Relaxed structures: WSSe

One point defect at a time was put into WSSe: S vacancy (site 4 of 4); Se vacancy (site 4 of 4); S-on-Se antisite (site 4 of 4). The perfect cell has 36 atoms. Its lattice was held, and the atoms relaxed.

A neutral S vacancy (site 4 of 4) in WSSe (P3m1), 36-atom cell, relaxed in PBE+D3(BJ):
{"group": "P31m", "cell": {"a": 5.568, "c": 24.941}, "sites": [["S", "1a", 0, 0, 0.5644], ["S", "1a", 0, 0, 0.689], ["S", "2b", "1/3", "2/3", 0.19], ["S", "2b", "1/3", "2/3", 0.5644], ["S", "2b", "1/3", "2/3", 0.689], ["S", "3c", 0, 0.3334, 0.8063], ["Se", "1a", 0, 0, 0.0598], ["Se", "2b", "1/3", "2/3", 0.0605], ["Se", "3c", 0, 0.3327, 0.308], ["Se", "3c", 0, 0.3332, 0.937], ["Se", "3c", 0, 0.3335, 0.4451], ["W", "1a", 0, 0, 0.3766], ["W", "1a", 0, 0, 0.8681], ["W", "2b", "1/3", "2/3", 0.3765], ["W", "2b", "1/3", "2/3", 0.8681], ["W", "3c", 0, 0.3268, 0.1287], ["W", "3c", 0, 0.3333, 0.6267]]}

A neutral Se vacancy (site 4 of 4) in WSSe (P3m1), 36-atom cell, relaxed in PBE+D3(BJ):
{"group": "P31m", "cell": {"a": 5.568, "c": 24.941}, "sites": [["S", "1a", 0, 0, 0.8061], ["S", "2b", "1/3", "2/3", 0.8061], ["S", "3c", 0, 0.6665, 0.1895], ["S", "3c", 0, 0.6666, 0.689], ["S", "3c", 0, 0.6672, 0.5644], ["Se", "1a", 0, 0, 0.307], ["Se", "1a", 0, 0, 0.9368], ["Se", "2b", "1/3", "2/3", 0.311], ["Se", "2b", "1/3", "2/3", 0.4458], ["Se", "2b", "1/3", "2/3", 0.9368], ["Se", "3c", 0, 0.6667, 0.0587], ["W", "1a", 0, 0, 0.1276], ["W", "1a", 0, 0, 0.6268], ["W", "2b", "1/3", "2/3", 0.1276], ["W", "2b", "1/3", "2/3", 0.6267], ["W", "3c", 0, 0.6667, 0.8679], ["W", "3c", 0, 0.6823, 0.3778]]}

A neutral S-on-Se antisite (site 4 of 4) in WSSe (P3m1), 36-atom cell, relaxed in PBE+D3(BJ):
{"group": "P31m", "cell": {"a": 5.568, "c": 24.941}, "sites": [["S", "1a", 0, 0, 0.44], ["S", "1a", 0, 0, 0.8062], ["S", "2b", "1/3", "2/3", 0.8062], ["S", "3c", 0, 0.6665, 0.6887], ["S", "3c", 0, 0.6666, 0.1901], ["S", "3c", 0, 0.6673, 0.564], ["Se", "1a", 0, 0, 0.3086], ["Se", "1a", 0, 0, 0.9369], ["Se", "2b", "1/3", "2/3", 0.3099], ["Se", "2b", "1/3", "2/3", 0.4466], ["Se", "2b", "1/3", "2/3", 0.9369], ["Se", "3c", 0, 0.6667, 0.0593], ["W", "1a", 0, 0, 0.1283], ["W", "1a", 0, 0, 0.6265], ["W", "2b", "1/3", "2/3", 0.1283], ["W", "2b", "1/3", "2/3", 0.6263], ["W", "3c", 0, "2/3", 0.868], ["W", "3c", 0, 0.6701, 0.3782]]}
